Relaxed structures: AlB2

In AlB2, every B atom was replaced by C or P. Each began in the structure of AlB2, and the atoms and the lattice relaxed within its symmetry.

AlB2 (P6/mmm), relaxed in PW91 (SIESTA):
{"group": "P6/mmm", "cell": {"a": 3.027, "c": 3.301}, "sites": [["Al", "1a", 0, 0, 0], ["B", "2d", "1/3", "2/3", 0.5]]}

AlP2 (P6/mmm), unstable to distortion according to a learned potential, relaxed in r2SCAN (our DFT code):
{"group": "P6/mmm", "cell": {"a": 4.065, "c": 3.238}, "sites": [["Al", "1a", 0, 0, 0], ["P", "2d", "1/3", "2/3", 0.5]]}

AlP2 (P6/mmm), unstable to distortion according to a learned potential, relaxed in PBEsol (our DFT code):
{"group": "P6/mmm", "cell": {"a": 4.117, "c": 3.071}, "sites": [["Al", "1a", 0, 0, 0], ["P", "2d", "1/3", "2/3", 0.5]]}

AlP2 (P6/mmm), unstable to distortion according to a learned potential, relaxed in AM05 (VASP):
{"group": "P6/mmm", "cell": {"a": 4.101, "c": 3.044}, "sites": [["Al", "1a", 0, 0, 0], ["P", "2d", "1/3", "2/3", 0.5]]}

AlP2 (P6/mmm), unstable to distortion according to a learned potential, relaxed in PW91 (SIESTA):
{"group": "P6/mmm", "cell": {"a": 4.157, "c": 3.24}, "sites": [["Al", "1a", 0, 0, 0], ["P", "2d", "1/3", "2/3", 0.5]]}

AlC2 (P6/mmm), held on the lattice of AlB2, relaxed in r2SCAN (our DFT code):
{"group": "P6/mmm", "cell": {"a": 2.995, "c": 3.263}, "sites": [["Al", "1a", 0, 0, 0], ["C", "2d", "1/3", "2/3", 0.5]]}

AlC2 (P6/mmm), held on the lattice of AlB2, relaxed in PBEsol (our DFT code):
{"group": "P6/mmm", "cell": {"a": 2.998, "c": 3.26}, "sites": [["Al", "1a", 0, 0, 0], ["C", "2d", "1/3", "2/3", 0.5]]}

AlC2 (P6/mmm), held on the lattice of AlB2, relaxed in AM05 (VASP):
{"group": "P6/mmm", "cell": {"a": 2.998, "c": 3.252}, "sites": [["Al", "1a", 0, 0, 0], ["C", "2d", "1/3", "2/3", 0.5]]}

AlC2 (P6/mmm), held on the lattice of AlB2, relaxed in PW91 (SIESTA):
{"group": "P6/mmm", "cell": {"a": 3.027, "c": 3.301}, "sites": [["Al", "1a", 0, 0, 0], ["C", "2d", "1/3", "2/3", 0.5]]}
